Relaxed structures: PbSnSe2

Sheets with different numbers of (0001) layers were taken from layered PbSnSe2, stacked as in the bulk. Indices refer to the conventional cell of the ordered crystal (R3m). Each sheet stands free in vacuum, and its atoms and in-plane lattice relaxed.

PbSnSe2 (R3m), relaxed in r2SCAN+rVV10:
{"group": "R3m", "cell": {"a": 4.174, "c": 22.922}, "sites": [["Pb", "3a", 0, 0, 0.9994], ["Se", "3a", 0, 0, 0.5942], ["Se", "3a", 0, 0, 0.7708], ["Sn", "3a", 0, 0, 0.1706]]}

PbSnSe2 (R3m), relaxed in rVV10:
{"group": "R3m", "cell": {"a": 4.262, "c": 23.109}, "sites": [["Pb", "3a", 0, 0, 0.0007], ["Se", "3a", 0, 0, 0.5941], ["Se", "3a", 0, 0, 0.7693], ["Sn", "3a", 0, 0, 0.1709]]}

A sheet of PbSnSe2 (R3m), 1 layer, relaxed in r2SCAN+rVV10:
4
Lattice="3.9571 0 0 -1.9785 3.4269 0 0 0 18.3441" pbc="T T F"
Pb 0 0 6.087
Se 1.979 1.142 7.668
Sn 0 2.285 10.775
Se 0 0 12.273

A sheet of PbSnSe2 (R3m), 1 layer, relaxed in rVV10:
4
Lattice="4.109 0 0 -2.0545 3.5585 0 0 0 18.3441" pbc="T T F"
Pb 0 0 6.316
Se 2.055 1.186 7.903
Sn 0 2.372 10.554
Se 0 0 12.031

A sheet of PbSnSe2 (R3m), 2 layers, relaxed in r2SCAN+rVV10:
8
Lattice="4.0521 0 0 -2.0261 3.5093 0 0 0 26.0464" pbc="T T F"
Pb 0 0 6.141
Se 2.026 1.17 7.726
Sn 0 2.34 10.175
Se 0 0 11.682
Pb 0 2.34 14.437
Se 0 0 16.048
Sn 2.026 1.17 18.383
Se 0 2.34 19.822

A sheet of PbSnSe2 (R3m), 2 layers, relaxed in rVV10:
8
Lattice="4.1533 0 0 -2.0767 3.5969 0 0 0 26.0464" pbc="T T F"
Pb 0 0 6.133
Se 2.077 1.199 7.737
Sn 0 2.398 10.16
Se 0 0 11.685
Pb 0 2.398 14.401
Se 0 0 16.028
Sn 2.077 1.199 18.405
Se 0 2.398 19.867

A sheet of PbSnSe2 (R3m), 3 layers, relaxed in r2SCAN+rVV10:
12
Lattice="4.0857 0 0 -2.0429 3.5383 0 0 0 33.7487" pbc="T T F"
Pb 0 0 6.045
Se 2.043 1.179 7.614
Sn 0 2.359 9.994
Se 0 0 11.486
Pb 0 2.359 14.195
Se 0 0 15.795
Sn 2.043 1.179 18.112
Se 0 2.359 19.608
Pb 2.043 1.179 22.296
Se 0 2.359 23.899
Sn 0 0 26.184
Se 2.043 1.179 27.61

A sheet of PbSnSe2 (R3m), 3 layers, relaxed in rVV10:
12
Lattice="4.1854 0 0 -2.0927 3.6247 0 0 0 33.7487" pbc="T T F"
Pb 0 0 6.047
Se 2.093 1.208 7.652
Sn 0 2.416 10.005
Se 0 0 11.532
Pb 0 2.416 14.165
Se 0 0 15.8
Sn 2.093 1.208 18.095
Se 0 2.416 19.622
Pb 2.093 1.208 22.24
Se 0 2.416 23.874
Sn 0 0 26.184
Se 2.093 1.208 27.621

A sheet of PbSnSe2 (R3m), 4 layers, relaxed in r2SCAN+rVV10:
16
Lattice="4.1029 0 0 -2.0514 3.5532 0 0 0 41.451" pbc="T T F"
Pb 0 0 6.042
Se 2.051 1.184 7.621
Sn 0 2.369 9.937
Se 0 0 11.437
Pb 0 2.369 14.074
Se 0 0 15.686
Sn 2.051 1.184 17.939
Se 0 2.369 19.441
Pb 2.051 1.184 22.053
Se 0 2.369 23.665
Sn 0 0 25.912
Se 2.051 1.184 27.413
Pb 0 0 30.029
Se 2.051 1.184 31.646
Sn 0 2.369 33.877
Se 0 0 35.294

A sheet of PbSnSe2 (R3m), 4 layers, relaxed in rVV10:
16
Lattice="4.2005 0 0 -2.1002 3.6377 0 0 0 41.451" pbc="T T F"
Pb 0 0 6.021
Se 2.1 1.213 7.637
Sn 0 2.425 9.938
Se 0 0 11.477
Pb 0 2.425 14.044
Se 0 0 15.692
Sn 2.1 1.213 17.929
Se 0 2.425 19.468
Pb 2.1 1.213 22.014
Se 0 2.425 23.662
Sn 0 0 25.898
Se 2.1 1.213 27.434
Pb 0 0 29.987
Se 2.1 1.213 31.636
Sn 0 2.425 33.9
Se 0 0 35.332
